Relaxed structures: MnFe3Se4

In MnFe3Se4, one Se atom in 16 was replaced by P, As or Te. All runs used one cell of 32 atoms, in which the atoms and the lattice relaxed.

P substituting for Se in MnFe3Se4 (P-42m), 1 in 16, spin-polarized, relaxed in PBEsol:
32
Lattice="5.2613 5.3135 5.3135 -5.2527 5.2994 -5.3081 -5.2527 -5.3081 5.2994" pbc="T T T"
Fe -5.22 5.32 -2.671
Se -6.592 1.357 -1.341
Se -3.895 3.954 -1.35
Se -1.377 6.683 -1.333
Mn -5.245 -0.023 0.017
Fe -5.22 2.633 0.016
Fe -0.025 2.678 -0.001
Mn -5.262 5.262 -0.041
Fe -2.655 5.32 0.016
Mn -0.01 5.326 0.023
P -4.009 6.518 1.215
Se -6.569 3.965 1.345
Se -1.339 -1.336 1.361
Se -3.89 1.336 1.387
Se -1.377 3.971 1.379
Se 1.35 6.693 1.389
Fe -5.278 -0.005 2.674
Fe 0.012 5.302 2.675
Se -3.902 3.961 3.912
Se -3.894 -1.348 3.956
Se -1.317 1.35 3.969
Se 1.35 3.916 3.965
Mn -5.245 -5.287 5.281
Fe -2.624 0.022 5.325
Fe -5.241 2.671 5.298
Fe -2.611 5.282 5.315
Fe 2.642 5.32 5.287
Fe 0.042 2.612 5.353
Se -3.89 -3.917 6.64
Se -1.327 3.912 6.684
Fe 0.042 0.049 7.915
Se -1.327 1.38 9.216

As substituting for Se in MnFe3Se4 (P-42m), 1 in 16, spin-polarized, relaxed in PBEsol:
32
Lattice="5.2894 5.3115 5.3115 -5.2713 5.34 -5.358 -5.2713 -5.358 5.34" pbc="T T T"
Se -6.617 1.374 -1.354
Se -3.943 3.982 -1.367
Se -1.368 6.693 -1.376
Mn -10.534 -0.012 -0.021
Mn -5.262 -0.012 -0.003
Fe -5.235 2.644 0.014
Fe -0.01 2.672 -0.021
Fe -2.64 5.314 -0.035
Mn -0.012 5.333 -0.016
Fe 0.006 7.995 -0.031
Se -1.368 3.973 1.344
Se 1.346 6.699 1.35
Se -1.345 -1.345 1.383
Se -3.906 1.337 1.387
Fe -5.229 5.261 2.63
Fe 0.006 5.318 2.646
Fe -5.282 -0.03 2.663
Fe 0.036 0.023 2.653
Se -3.889 3.91 3.94
Se 1.382 3.949 3.919
Se -3.921 -1.388 3.961
Se -1.343 1.32 3.974
Fe -2.643 -0.021 5.328
Mn -0.013 -0.034 5.315
Fe 0.043 2.639 5.27
Fe -2.604 5.287 5.303
Fe 2.667 5.312 5.296
Se -3.906 -3.962 6.686
Se -1.343 -1.375 6.669
As 1.324 1.303 6.651
Se -1.318 3.904 6.66
Se -1.318 1.311 9.253

Te substituting for Se in MnFe3Se4 (P-42m), 1 in 16, spin-polarized, relaxed in PBEsol:
32
Lattice="5.3321 5.3683 5.3683 -5.3179 5.3317 -5.3458 -5.3179 -5.3458 5.3317" pbc="T T T"
Se -6.664 3.974 -3.982
Fe -5.302 5.344 -2.688
Se -6.664 1.357 -1.365
Se -1.369 1.379 -1.368
Se -3.968 3.941 -1.397
Fe -2.619 5.279 -0.06
Mn -5.31 -0.012 0.006
Fe -5.302 2.651 0.005
Fe -0.011 2.685 -0.001
Mn -5.315 5.328 -0.011
Mn 0.012 5.36 0.022
Se -6.686 -1.375 1.372
Se -3.953 1.352 1.385
Se -6.691 3.939 1.351
Se -1.339 3.985 1.391
Se 1.364 6.734 1.396
Te -3.841 6.819 1.48
Fe -5.329 -0.008 2.678
Fe 0.018 5.354 2.698
Se -1.374 1.358 3.946
Se -3.952 -1.352 3.987
Se -6.657 1.384 3.978
Se -3.942 3.987 3.979
Se 1.376 3.987 3.994
Mn -5.31 -5.332 5.327
Fe -5.3 2.691 5.347
Fe -0.066 2.714 5.293
Fe -2.657 0.02 5.359
Fe -2.645 5.353 5.36
Fe 2.673 5.368 5.36
Se -3.953 -3.954 6.691
Fe -0.066 -0.046 8.053
